Relaxed structures: HfMo2Ga2

Films of HfMo2Ga2 were cut with (100) or (101) faces. Each has the bulk's composition, and bare surfaces. Indices refer to the conventional cell of the ordered crystal (P4/mbm). The in-plane lattice was held at the bulk's, and all atoms relaxed.

HfMo2Ga2 (P4/mbm), relaxed in PBEsol:
{"group": "P4/mbm", "cell": {"a": 6.85, "c": 3.385}, "sites": [["Ga", "4g", 0.1255, 0.3745, 0], ["Hf", "2a", 0, 0, 0], ["Mo", "4h", 0.1733, 0.6733, 0.5]]}

The (100) surface of HfMo2Ga2 (P4/mbm), 10.3 Å film, relaxed in r2SCAN:
15
Lattice="6.877 0 0 0 3.42 0 0 0 22.2253" pbc="T T F"
Ga 2.733 0 6.673
Mo 4.783 1.71 6.764
Hf 6.859 0 7.602
Ga 4.315 0 8.603
Mo 2.284 1.71 8.882
Mo 5.713 1.71 9.946
Ga 0.855 0 10.214
Hf 3.439 0 11.113
Ga 6.022 0 12.011
Mo 1.164 1.71 12.279
Mo 4.593 1.71 13.344
Ga 2.562 0 13.623
Hf 0.018 0 14.623
Mo 2.094 1.71 15.461
Ga 4.144 0 15.552

The (100) surface of HfMo2Ga2 (P4/mbm), 10.3 Å film, relaxed in PBEsol:
15
Lattice="6.85 0 0 0 3.3847 0 0 0 22.2253" pbc="T T F"
Ga 2.737 0 6.656
Mo 4.798 1.692 6.794
Hf 0.003 0 7.62
Ga 4.299 0 8.616
Mo 2.274 1.692 8.875
Mo 5.688 1.692 9.961
Ga 0.856 0 10.214
Hf 3.425 0 11.113
Ga 5.994 0 12.011
Mo 1.162 1.692 12.265
Mo 4.576 1.692 13.35
Ga 2.551 0 13.609
Hf 6.847 0 14.605
Mo 2.052 1.692 15.431
Ga 4.113 0 15.57

The (101) surface of HfMo2Ga2 (P4/mbm), 10.6 Å film, relaxed in r2SCAN:
35
Lattice="6.877 0 0 0 7.6805 0 0 0 23.156" pbc="T T F"
Ga 2.721 4.887 6.68
Mo 5.698 2.218 6.751
Hf 0.013 5.943 7.14
Ga 4.27 6.888 7.156
Mo 0.876 3.384 7.628
Ga 0.867 0.81 7.875
Mo 4.828 4.239 8.03
Hf 3.49 1.521 8.488
Mo 2.224 6.544 8.989
Ga 6.028 2.197 9.243
Mo 5.743 7.278 9.391
Ga 2.601 3.886 9.544
Hf 0.027 4.657 10.101
Ga 4.292 5.447 10.369
Mo 1.326 1.87 10.592
Mo 4.554 2.913 11.148
Ga 0.868 6.987 11.207
Hf 3.439 0.072 11.578
Ga 6.009 0.838 11.949
Mo 2.323 4.912 12.008
Mo 5.551 5.954 12.564
Ga 2.585 2.378 12.787
Hf 6.851 3.167 13.055
Ga 4.276 3.938 13.612
Mo 1.134 0.547 13.765
Ga 0.849 5.628 13.913
Mo 4.653 1.281 14.167
Hf 3.387 6.304 14.668
Mo 2.049 3.585 15.126
Ga 6.01 7.015 15.281
Mo 6.001 4.441 15.528
Ga 2.607 0.936 16
Hf 6.864 1.882 16.016
Mo 1.179 5.607 16.405
Ga 4.156 2.937 16.476

The (101) surface of HfMo2Ga2 (P4/mbm), 10.6 Å film, relaxed in PBEsol:
35
Lattice="6.85 0 0 0 7.6406 0 0 0 23.156" pbc="T T F"
Ga 2.719 4.805 6.732
Mo 5.659 2.18 6.803
Hf 0.02 5.889 7.182
Ga 4.256 6.832 7.202
Mo 0.851 3.337 7.666
Ga 0.88 0.784 7.885
Mo 4.835 4.19 8.071
Hf 3.474 1.505 8.511
Mo 2.224 6.503 9.021
Ga 5.997 2.155 9.293
Mo 5.768 7.211 9.394
Ga 2.59 3.861 9.543
Hf 0.031 4.621 10.122
Ga 4.283 5.427 10.369
Mo 1.337 1.845 10.593
Mo 4.513 2.917 11.163
Ga 0.872 6.938 11.229
Hf 3.425 0.072 11.578
Ga 5.978 0.846 11.927
Mo 2.337 4.867 11.993
Mo 5.513 5.939 12.563
Ga 2.567 2.357 12.787
Hf 6.819 3.163 13.034
Ga 4.26 3.923 13.613
Mo 1.082 0.573 13.762
Ga 0.853 5.629 13.863
Mo 4.626 1.281 14.135
Hf 3.376 6.279 14.645
Mo 2.015 3.594 15.084
Ga 5.97 7 15.271
Mo 5.999 4.447 15.49
Ga 2.594 0.952 15.954
Hf 6.83 1.895 15.974
Ga 4.131 2.979 16.424
Mo 1.191 5.604 16.353
